Trigonal Zr5CN4 from first principles

The starting structure is that of ZrN (Fm-3m), with 1/5 of the N replaced by C in one ordered arrangement.

PBEsol: plane-wave DFT (Quantum ESPRESSO), gave the structure
PET-OMat-S: machine-learned potential, relaxed for itself

Computing times, on virtual CPUs of a shared server
Method | k-points | One run
PBEsol (Quantum ESPRESSO) | 11×11×11 | 2.6 min on 8 CPUs
PET-OMat-S | n/a | under 1 s on 1 CPU
One run is the wall time to compute the 10-atom cell from scratch, at fixed geometry with those k-points, plus any analysis of its bands, orbitals and charges, which differs between methods.

The density of states is a broadened average over interpolated bands, and can be 20% or more from the value at the Fermi level itself. The formation energy's elemental references include diamond-cubic C. The k-mesh alone can make changes of about 3% in the density of states, so its trend here is hardly resolved.

The crystal is trigonal (R-3m). Its primitive cell in extended XYZ format, in Å:
10
Lattice="-1.6197 0 2.8055 -1.6197 0 -2.8055 1.6197 -13.1872 0.9352" pbc="T T T"
C 0 0 0
N -1.62 -2.691 -0.935
N -1.62 -5.279 0.935
N 0 -7.909 0
N 0 -10.497 1.87
Zr -1.62 -1.32 0.935
Zr 0 -3.983 0
Zr 0 -6.594 1.87
Zr -1.62 -9.205 0.935
Zr 0 -11.867 0

Property | PBEsol | PET-OMat-S
Formation energy (eV/atom) | −1.778 | −1.657
Volume per atom (Å³) | 11.98 | 12.34
Bulk modulus (GPa) | n/a | 232
Density of states at E_F (states/eV per atom) | 0.33 | n/a

It has no band gap in PBEsol, and the states at the Fermi level are mainly Zr d.

At 0 K, PET-OMat-S finds no imaginary vibration in a supercell of 40 atoms.